Relaxed structures: NiWO4

In NiWO4, one W atom in 4 was replaced by Ce, Gd or Er. All runs used one cell of 24 atoms, in which the atoms and the lattice relaxed.

Ce substituting for W in NiWO4 (P2/c), 1 in 4, spin-polarized, not the ground state, relaxed in PBEsol:
24
Lattice="-4.4438 0 4.9628 4.6669 0 5.1707 4.5554 5.5231 0.1039" pbc="T T T"
W 2.31 1.802 1.302
Ni 4.583 4.686 1.371
O 3.351 3.307 1.984
O -1.088 0.59 2.11
O 1.238 2.047 2.813
O 5.706 4.851 3.163
Ni 0.096 0.819 3.79
Ce 2.361 3.893 3.852
O -1.159 2.122 4.583
O 8.128 4.851 4.748
O 3.484 2.047 4.891
O 3.819 5.001 4.883
O -3.3 0.59 5.387
O 1.253 0.666 5.575
O 5.919 3.391 5.557
O 1.372 3.307 5.72
W 2.413 1.802 6.402
Ni 4.695 4.791 6.437
O -0.974 0.666 7.092
O 3.47 3.391 7.318
O 5.571 5.001 7.992
O 1.438 2.122 8.084
Ni 0.183 0.819 8.877
W 2.473 3.719 8.919

Gd substituting for W in NiWO4 (P2/c), 1 in 4, spin-polarized, not the ground state, relaxed in PBEsol (doubtful):
24
Lattice="-4.4063 0 4.9644 4.6522 0 5.1944 4.5292 5.4938 0.115" pbc="T T T"
W 2.285 1.821 1.347
Ni 4.56 4.67 1.385
O 3.332 3.283 1.968
O -1.08 0.591 2.114
O 1.205 2.007 2.848
O 5.666 4.826 3.211
Ni 0.105 0.792 3.817
Gd 2.357 3.868 3.867
O -1.125 2.102 4.584
O 8.106 4.826 4.753
O 3.509 2.007 4.886
O 3.806 5.003 4.921
O -3.265 0.591 5.39
O 1.268 0.658 5.584
O 5.891 3.379 5.588
O 1.382 3.283 5.766
W 2.428 1.821 6.387
Ni 4.683 4.805 6.464
O -0.961 0.658 7.114
O 3.474 3.379 7.34
O 5.56 5.003 8.007
O 1.432 2.102 8.115
Ni 0.202 0.792 8.882
W 2.48 3.658 8.946
